Relaxed structures: TaSeTe

Sheets with different numbers of (0001) layers were taken from layered TaSeTe, stacked as in the bulk. Indices refer to the conventional cell of the ordered crystal (R3m). Each sheet stands free in vacuum, and its atoms and in-plane lattice relaxed.

A sheet of TaSeTe (R3m), 1 layer, relaxed in PBE+D3(BJ) (GPAW):
3
Lattice="3.5419 0 0 -1.7709 3.0673 0 0 0 16.5166" pbc="T T F"
Te 1.771 1.022 6.501
Ta 0 0 8.412
Se 1.771 1.022 10.013

A sheet of TaSeTe (R3m), 2 layers, relaxed in PBE+D3(BJ) (GPAW):
6
Lattice="3.5323 0 0 -1.7662 3.0591 0 0 0 23.0343" pbc="T T F"
Te 1.766 1.02 6.49
Ta 0 0 8.402
Se 1.766 1.02 10.002
Te 0 0 13.027
Ta 0 2.039 14.938
Se 0 0 16.547

A sheet of TaSeTe (R3m), 3 layers, relaxed in PBE+D3(BJ) (GPAW):
9
Lattice="3.5292 0 0 -1.7646 3.0564 0 0 0 29.552" pbc="T T F"
Te 1.765 1.019 6.48
Ta 0 0 8.394
Se 1.765 1.019 9.996
Te 0 0 13.02
Ta 0 2.038 14.929
Se 0 0 16.534
Te 0 2.038 19.55
Ta 1.765 1.019 21.462
Se 0 2.038 23.072

A sheet of TaSeTe (R3m), 4 layers, relaxed in PBE+D3(BJ) (GPAW):
12
Lattice="3.5276 0 0 -1.7638 3.055 0 0 0 36.0697" pbc="T T F"
Te 1.764 1.018 6.473
Ta 0 0 8.388
Se 1.764 1.018 9.99
Te 0 0 13.014
Ta 0 2.037 14.924
Se 0 0 16.53
Te 0 2.037 19.543
Ta 1.764 1.018 21.452
Se 0 2.037 23.058
Te 1.764 1.018 26.072
Ta 0 0 27.984
Se 1.764 1.018 29.595
